Relaxed structures: ZrTiSi4

Biaxial strain was applied to ZrTiSi4 in the (001) plane. Positive strain is tensile. Indices refer to the conventional cell of the ordered crystal (Amm2). The atoms and the rest of the lattice relaxed, so that the only stress is the imposed one.

ZrTiSi4 (Amm2), -1.2% biaxial strain in the (001) plane, relaxed in PBEsol:
{"group": "Amm2", "cell": {"a": 3.564, "b": 3.55, "c": 14.145}, "sites": [["Si", "2a", 0, 0, 0.2428], ["Si", "2a", 0, 0, 0.5651], ["Si", "2b", 0.5, 0, 0.4531], ["Si", "2b", 0.5, 0, 0.7429], ["Ti", "2b", 0.5, 0, 0.1026], ["Zr", "2a", 0, 0, 0.8936]]}

ZrTiSi4 (Amm2), +1.2% biaxial strain in the (001) plane, relaxed in PBEsol:
{"group": "Amm2", "cell": {"a": 3.65, "b": 3.636, "c": 13.881}, "sites": [["Si", "2a", 0, 0, 0.2432], ["Si", "2a", 0, 0, 0.5653], ["Si", "2b", 0.5, 0, 0.4511], ["Si", "2b", 0.5, 0, 0.7433], ["Ti", "2b", 0.5, 0, 0.1018], ["Zr", "2a", 0, 0, 0.8953]]}

ZrTiSi4 (Amm2), +2.4% biaxial strain in the (001) plane, relaxed in PBEsol:
{"group": "Amm2", "cell": {"a": 3.694, "b": 3.679, "c": 13.76}, "sites": [["Si", "2a", 0, 0, 0.2433], ["Si", "2a", 0, 0, 0.5655], ["Si", "2b", 0.5, 0, 0.4502], ["Si", "2b", 0.5, 0, 0.7435], ["Ti", "2b", 0.5, 0, 0.1015], ["Zr", "2a", 0, 0, 0.896]]}

ZrTiSi4 (Amm2), +2.4% biaxial strain in the (001) plane, other dimensions held, relaxed in PBEsol:
{"group": "Amm2", "cell": {"a": 3.694, "b": 3.679, "c": 14.004}, "sites": [["Si", "2a", 0, 0, 0.2433], ["Si", "2a", 0, 0, 0.5646], ["Si", "2b", 0.5, 0, 0.4513], ["Si", "2b", 0.5, 0, 0.7434], ["Ti", "2b", 0.5, 0, 0.1023], ["Zr", "2a", 0, 0, 0.8951]]}
